Relaxed structures: SrSe

In SrSe, every Se atom was replaced by S or Te. Each began in the structure of SrSe, and the atoms and the lattice relaxed within its symmetry.

SrS (Fm-3m), held on the lattice of SrSe, relaxed in PBE (VASP):
{"group": "Fm-3m", "cell": {"a": 6.301}, "sites": [["S", "4b", 0, 0, 0.5], ["Sr", "4a", 0, 0, 0]]}
